Relaxed structures: VIrRhCo

In VIrRhCo, a fraction x of the V atoms was replaced by Ta. Every composition used one cell of 12 atoms with 3 of these sites, and the atoms and the lattice relaxed.

VIrRhCo (P2/m), relaxed in r2SCAN (our DFT code):
{"group": "P2/m", "cell": {"a": 3.602, "b": 3.738, "c": 3.761, "beta": 90.01}, "sites": [["Co", "1f", 0, 0.5, 0.5], ["Ir", "1e", 0.5, 0.5, 0], ["Rh", "1g", 0.5, 0, 0.5], ["V", "1a", 0, 0, 0]]}

VIrRhCo (P2/m), relaxed in PBEsol (our DFT code):
{"group": "P2/m", "cell": {"a": 3.599, "b": 3.736, "c": 3.719, "beta": 90.01}, "sites": [["Co", "1f", 0, 0.5, 0.5], ["Ir", "1g", 0.5, 0, 0.5], ["Rh", "1e", 0.5, 0.5, 0], ["V", "1a", 0, 0, 0]]}

VIrRhCo (P2/m), relaxed in BEEF-vdW (VASP):
{"group": "P2/m", "cell": {"a": 3.645, "b": 3.798, "c": 3.775, "beta": 90.01}, "sites": [["Co", "1f", 0, 0.5, 0.5], ["Ir", "1g", 0.5, 0, 0.5], ["Rh", "1e", 0.5, 0.5, 0], ["V", "1a", 0, 0, 0]]}

VIrRhCo (started in P2/m), relaxed in HSE06 (our DFT code):
{"group": "P-1", "cell": {"a": 3.569, "b": 3.725, "c": 3.754, "alpha": 89.99, "beta": 89.99, "gamma": 90.0}, "sites": [["Co", "1g", 0, 0.5, 0.5], ["Ir", "1e", 0.5, 0.5, 0], ["Rh", "1f", 0.5, 0, 0.5], ["V", "1a", 0, 0, 0]]}

VIrRhCo (P2/m), relaxed in BLYP (SIESTA):
{"group": "P2/m", "cell": {"a": 3.818, "b": 3.687, "c": 3.846, "beta": 90.02}, "sites": [["Co", "1g", 0.5, 0, 0.5], ["Ir", "1e", 0.5, 0.5, 0], ["Rh", "1f", 0, 0.5, 0.5], ["V", "1a", 0, 0, 0]]}

TaV2Ir3Rh3Co3 (P-1), relaxed in PBEsol (our DFT code):
{"group": "P-1", "cell": {"a": 5.237, "b": 5.245, "c": 6.441, "alpha": 88.64, "beta": 88.78, "gamma": 60.9}, "sites": [["Co", "1e", 0.5, 0.5, 0], ["Co", "2i", 0.1684, 0.1669, 0.337], ["Ir", "1d", 0.5, 0, 0], ["Ir", "2i", 0.1669, 0.6599, 0.3398], ["Rh", "1c", 0, 0.5, 0], ["Rh", "2i", 0.3383, 0.8338, 0.6612], ["Ta", "1a", 0, 0, 0], ["V", "2i", 0.3351, 0.3327, 0.6705]]}

TaV2Ir3Rh3Co3 (P-1), relaxed in BEEF-vdW (VASP):
{"group": "P-1", "cell": {"a": 5.31, "b": 5.323, "c": 6.537, "alpha": 88.45, "beta": 88.67, "gamma": 61.0}, "sites": [["Co", "1e", 0.5, 0.5, 0], ["Co", "2i", 0.1681, 0.1668, 0.3368], ["Ir", "1d", 0.5, 0, 0], ["Ir", "2i", 0.1668, 0.6601, 0.3397], ["Rh", "1c", 0, 0.5, 0], ["Rh", "2i", 0.3383, 0.8336, 0.6613], ["Ta", "1a", 0, 0, 0], ["V", "2i", 0.3353, 0.3326, 0.6708]]}

TaV2Ir3Rh3Co3 (P-1), relaxed in HSE06 (our DFT code):
{"group": "P-1", "cell": {"a": 5.226, "b": 5.239, "c": 6.439, "alpha": 88.08, "beta": 88.32, "gamma": 61.26}, "sites": [["Co", "1e", 0.5, 0.5, 0], ["Co", "2i", 0.1681, 0.1657, 0.3361], ["Ir", "1d", 0.5, 0, 0], ["Ir", "2i", 0.1666, 0.6584, 0.3407], ["Rh", "1c", 0, 0.5, 0], ["Rh", "2i", 0.339, 0.8343, 0.6607], ["Ta", "1a", 0, 0, 0], ["V", "2i", 0.335, 0.332, 0.6705]]}

TaV2Ir3Rh3Co3 (P-1), relaxed in BLYP (SIESTA):
{"group": "P-1", "cell": {"a": 5.37, "b": 5.385, "c": 6.613, "alpha": 88.35, "beta": 88.63, "gamma": 61.07}, "sites": [["Co", "1e", 0.5, 0.5, 0], ["Co", "2i", 0.1682, 0.1668, 0.3368], ["Ir", "1d", 0.5, 0, 0], ["Ir", "2i", 0.1664, 0.6599, 0.34], ["Rh", "1c", 0, 0.5, 0], ["Rh", "2i", 0.3386, 0.833, 0.6611], ["Ta", "1a", 0, 0, 0], ["V", "2i", 0.3356, 0.3316, 0.6709]]}

Ta2VIr3Rh3Co3 (P-1), relaxed in PBEsol (our DFT code):
{"group": "P-1", "cell": {"a": 5.292, "b": 5.297, "c": 6.501, "alpha": 88.98, "beta": 89.07, "gamma": 60.68}, "sites": [["Co", "1a", 0, 0, 0], ["Co", "2i", 0.3346, 0.3344, 0.6714], ["Ir", "1c", 0, 0.5, 0], ["Ir", "2i", 0.3335, 0.8269, 0.6733], ["Rh", "1d", 0.5, 0, 0], ["Rh", "2i", 0.1715, 0.6671, 0.3277], ["Ta", "2i", 0.1686, 0.1671, 0.3382], ["V", "1e", 0.5, 0.5, 0]]}

TaIrRhCo (P-1), relaxed in r2SCAN (our DFT code):
{"group": "P-1", "cell": {"a": 3.751, "b": 3.824, "c": 3.832, "alpha": 89.99, "beta": 90.0, "gamma": 89.99}, "sites": [["Co", "1g", 0, 0.5, 0.5], ["Ir", "1e", 0.5, 0.5, 0], ["Rh", "1f", 0.5, 0, 0.5], ["Ta", "1a", 0, 0, 0]]}

TaIrRhCo (P-1), relaxed in PBEsol (our DFT code):
{"group": "P-1", "cell": {"a": 3.75, "b": 3.804, "c": 3.806, "alpha": 89.99, "beta": 90.0, "gamma": 89.99}, "sites": [["Co", "1g", 0, 0.5, 0.5], ["Ir", "1e", 0.5, 0.5, 0], ["Rh", "1f", 0.5, 0, 0.5], ["Ta", "1a", 0, 0, 0]]}

TaIrRhCo (P-1), relaxed in BEEF-vdW (VASP):
{"group": "P-1", "cell": {"a": 3.796, "b": 3.859, "c": 3.869, "alpha": 89.99, "beta": 89.99, "gamma": 89.99}, "sites": [["Co", "1g", 0, 0.5, 0.5], ["Ir", "1e", 0.5, 0.5, 0], ["Rh", "1f", 0.5, 0, 0.5], ["Ta", "1a", 0, 0, 0]]}

TaIrRhCo (started in P-1), relaxed in HSE06 (our DFT code):
{"group": "Pmmm", "cell": {"a": 3.728, "b": 3.818, "c": 3.824}, "sites": [["Co", "1g", 0, 0.5, 0.5], ["Ir", "1f", 0.5, 0.5, 0], ["Rh", "1d", 0.5, 0, 0.5], ["Ta", "1a", 0, 0, 0]]}
